Relaxed structures: Ti5O

One point defect at a time was put into Ti5O: O vacancy; Ti vacancy (site 1 of 3); Ti vacancy (site 2 of 3). The perfect cell has 36 atoms. Its lattice was held, and the atoms relaxed.

A neutral O vacancy in Ti5O (C2/c), 36-atom cell, relaxed in r2SCAN:
{"group": "P-1", "cell": {"a": 7.579, "b": 9.11, "c": 9.11, "alpha": 114.15, "beta": 101.33, "gamma": 101.33}, "sites": [["O", "1a", 0, 0, 0], ["O", "2i", 0.0003, 0.334, 0.6666], ["O", "2i", 0.4998, 0.3331, 0.6671], ["Ti", "2i", 0.0511, 0.1194, 0.6722], ["Ti", "2i", 0.0519, 0.4519, 0.3387], ["Ti", "2i", 0.0572, 0.7869, 0.0055], ["Ti", "2i", 0.1455, 0.8119, 0.5913], ["Ti", "2i", 0.1466, 0.4769, 0.9239], ["Ti", "2i", 0.1471, 0.1461, 0.2562], ["Ti", "2i", 0.2492, 0.0545, 0.9407], ["Ti", "2i", 0.2499, 0.7197, 0.2809], ["Ti", "2i", 0.2512, 0.3879, 0.6149], ["Ti", "2i", 0.3522, 0.4117, 0.1895], ["Ti", "2i", 0.3524, 0.0778, 0.521], ["Ti", "2i", 0.3554, 0.7506, 0.86], ["Ti", "2i", 0.4514, 0.9923, 0.2132], ["Ti", "2i", 0.4516, 0.6599, 0.5475], ["Ti", "2i", 0.453, 0.3262, 0.882]]}

A neutral O vacancy in Ti5O (C2/c), 36-atom cell, relaxed in PBEsol:
{"group": "P-1", "cell": {"a": 7.514, "b": 9.024, "c": 9.024, "alpha": 114.04, "beta": 101.39, "gamma": 101.39}, "sites": [["O", "1a", 0, 0, 0], ["O", "2i", 0.0003, 0.3339, 0.6667], ["O", "2i", 0.5, 0.3333, 0.667], ["Ti", "2i", 0.0512, 0.4516, 0.3388], ["Ti", "2i", 0.0512, 0.1193, 0.6726], ["Ti", "2i", 0.0565, 0.787, 0.0059], ["Ti", "2i", 0.1463, 0.8115, 0.5915], ["Ti", "2i", 0.147, 0.477, 0.9245], ["Ti", "2i", 0.1472, 0.1457, 0.2566], ["Ti", "2i", 0.2498, 0.7199, 0.2804], ["Ti", "2i", 0.2499, 0.0547, 0.941], ["Ti", "2i", 0.2512, 0.3884, 0.6147], ["Ti", "2i", 0.3519, 0.4109, 0.1895], ["Ti", "2i", 0.3523, 0.0772, 0.5214], ["Ti", "2i", 0.3551, 0.7505, 0.8604], ["Ti", "2i", 0.4509, 0.9919, 0.2124], ["Ti", "2i", 0.4518, 0.6601, 0.548], ["Ti", "2i", 0.4532, 0.3259, 0.8822]]}

A neutral Ti vacancy (site 1 of 3) in Ti5O (C2/c), 36-atom cell, relaxed in r2SCAN:
35
Lattice="2.7447 0 -7.065 4.9516 -7.6468 0.004 -4.9516 -7.6468 -0.004" pbc="T T T"
O -2.19 -7.652 -7.065
O 2.741 -5.081 -7.06
O 2.722 -10.247 -7.039
Ti 1.565 -13.626 -6.703
Ti 1.646 -8.527 -6.73
Ti 1.568 -3.394 -6.743
Ti 4.32 -9.361 -6.094
Ti -0.614 -6.811 -6.015
Ti 4.331 -4.231 -6.033
Ti 2.059 -11.039 -5.299
Ti 2.059 -5.917 -5.299
Ti 2.059 -0.826 -5.299
Ti 4.731 -6.811 -4.582
Ti -0.214 -4.231 -4.564
Ti -0.203 -9.361 -4.504
Ti 2.552 -13.626 -3.894
Ti 2.471 -8.527 -3.868
Ti 2.549 -3.394 -3.854
O 1.395 -10.247 -3.558
O 6.307 -7.652 -3.533
O 1.377 -5.081 -3.537
Ti 0.188 -11.868 -3.184
Ti 5.087 -9.322 -3.177
Ti 0.218 -6.756 -3.129
Ti 2.906 -11.037 -2.473
Ti -2.029 -8.492 -2.485
Ti 2.962 -5.939 -2.496
Ti 0.686 -14.471 -1.766
Ti 0.686 -4.262 -1.766
Ti -1.533 -11.037 -1.06
Ti 3.402 -8.492 -1.048
Ti -1.589 -5.939 -1.037
Ti -3.715 -9.322 -0.355
Ti 1.154 -6.756 -0.403
Ti 1.184 -11.868 -0.348

A neutral Ti vacancy (site 1 of 3) in Ti5O (C2/c), 36-atom cell, relaxed in PBEsol:
35
Lattice="2.7269 0 -7.0021 4.9125 -7.5697 0.0012 -4.9125 -7.5697 -0.0012" pbc="T T T"
O 2.708 -10.133 -6.99
O -2.17 -7.576 -6.999
O 2.724 -5.034 -6.997
Ti 1.631 -8.439 -6.668
Ti 1.565 -3.359 -6.681
Ti 1.558 -13.484 -6.649
Ti 4.286 -9.262 -6.039
Ti -0.607 -6.733 -5.957
Ti 4.299 -4.181 -5.976
Ti 2.045 -10.936 -5.252
Ti 2.045 -5.863 -5.252
Ti 2.045 -0.821 -5.252
Ti -0.195 -9.262 -4.464
Ti 4.698 -6.733 -4.546
Ti -0.209 -4.181 -4.528
Ti 2.533 -13.484 -3.854
Ti 2.459 -8.439 -3.835
Ti 2.526 -3.359 -3.822
O 1.382 -10.133 -3.513
O 6.26 -7.576 -3.504
O 1.367 -5.034 -3.506
Ti 0.193 -11.746 -3.15
Ti 5.053 -9.232 -3.157
Ti 0.217 -6.693 -3.104
Ti -2.013 -8.415 -2.458
Ti 2.942 -5.884 -2.472
Ti 2.886 -10.931 -2.449
Ti 0.682 -14.325 -1.751
Ti 0.682 -4.217 -1.751
Ti -1.523 -10.931 -1.052
Ti 3.377 -8.415 -1.043
Ti -1.578 -5.884 -1.029
Ti 1.171 -11.746 -0.351
Ti 1.147 -6.693 -0.397
Ti -3.69 -9.232 -0.344

A neutral Ti vacancy (site 2 of 3) in Ti5O (C2/c), 36-atom cell, relaxed in r2SCAN:
35
Lattice="2.7447 0 -7.065 4.9516 -7.6468 0.004 -4.9516 -7.6468 -0.004" pbc="T T T"
O 2.745 -10.142 -7.023
O 2.744 -0.012 -7.049
Ti 1.589 -13.601 -6.688
Ti 1.541 -8.469 -6.737
Ti 1.559 -3.416 -6.736
Ti 4.38 -9.349 -6.04
Ti -0.641 -6.794 -6.01
Ti 4.323 -4.265 -6.022
Ti 2.064 -10.983 -5.262
Ti 2.042 -5.943 -5.342
Ti 2.005 -0.807 -5.282
Ti -0.159 -9.353 -4.589
Ti 4.742 -6.807 -4.568
Ti -0.195 -4.242 -4.575
Ti 2.544 -13.597 -3.881
Ti 2.522 -3.431 -3.909
O 1.318 -10.248 -3.52
O -3.57 -7.633 -3.502
O 1.394 -5.171 -3.544
Ti 0.18 -6.797 -3.173
Ti 0.229 -1.703 -3.186
Ti 0.163 -11.9 -3.146
Ti 2.93 -11.033 -2.532
Ti -1.953 -8.509 -2.53
Ti 2.961 -5.962 -2.434
Ti 0.706 -14.494 -1.75
Ti 0.724 -9.378 -1.792
Ti 0.686 -4.285 -1.789
Ti -1.576 -11.022 -1.012
Ti 3.357 -8.442 -1.044
Ti -1.581 -5.943 -1.046
Ti 1.158 -11.862 -0.361
Ti 1.18 -6.764 -0.368
Ti 1.173 -1.68 -0.358
O -0.002 -5.09 -0.015

A neutral Ti vacancy (site 2 of 3) in Ti5O (C2/c), 36-atom cell, relaxed in PBEsol:
35
Lattice="2.7269 0 -7.0021 4.9125 -7.5697 0.0012 -4.9125 -7.5697 -0.0012" pbc="T T T"
O 2.73 -10.049 -6.981
O -2.186 -7.575 -6.986
Ti 1.545 -8.384 -6.679
Ti 1.557 -3.373 -6.677
Ti 1.579 -13.46 -6.624
Ti 4.334 -9.244 -5.982
Ti -0.628 -6.719 -5.953
Ti 4.295 -4.213 -5.965
Ti 2.03 -5.884 -5.291
Ti 2.059 -10.859 -5.218
Ti 2.002 -0.805 -5.234
Ti -0.161 -9.251 -4.548
Ti 4.705 -6.738 -4.526
Ti -0.188 -4.195 -4.541
Ti 2.506 -3.396 -3.867
Ti 2.517 -13.459 -3.846
O 1.316 -10.129 -3.491
O -3.546 -7.563 -3.468
O 1.382 -5.113 -3.511
Ti 0.214 -1.687 -3.16
Ti 0.168 -11.79 -3.128
Ti 0.176 -6.728 -3.149
Ti 2.906 -10.936 -2.509
Ti -1.944 -8.433 -2.499
Ti 2.932 -5.917 -2.414
Ti 0.718 -9.276 -1.777
Ti 0.682 -4.238 -1.771
Ti 0.7 -14.341 -1.733
Ti -1.562 -10.923 -1.007
Ti 3.34 -8.372 -1.031
Ti -1.567 -5.89 -1.039
Ti 1.154 -11.743 -0.358
Ti 1.171 -6.701 -0.365
Ti 1.162 -1.666 -0.348
O 0 -5.039 -0.012
